Relaxed structures: Ti4Ga3Al

In Ti4Ga3Al, every Ti atom was replaced by Mn, Nb or Hf. Each began in the structure of Ti4Ga3Al, and the atoms and the lattice relaxed within its symmetry.

Mn4Ga3Al (Pmmm), held on the lattice of Ti4Ga3Al, spin-polarized, relaxed in PBEsol (Quantum ESPRESSO):
{"group": "Pmmm", "cell": {"a": 2.782, "b": 5.548, "c": 7.904}, "sites": [["Al", "1a", 0, 0, 0], ["Ga", "1c", 0, 0, 0.5], ["Ga", "1e", 0, 0.5, 0], ["Ga", "1g", 0, 0.5, 0.5], ["Mn", "4v", 0.5, 0.2494, 0.2497]]}
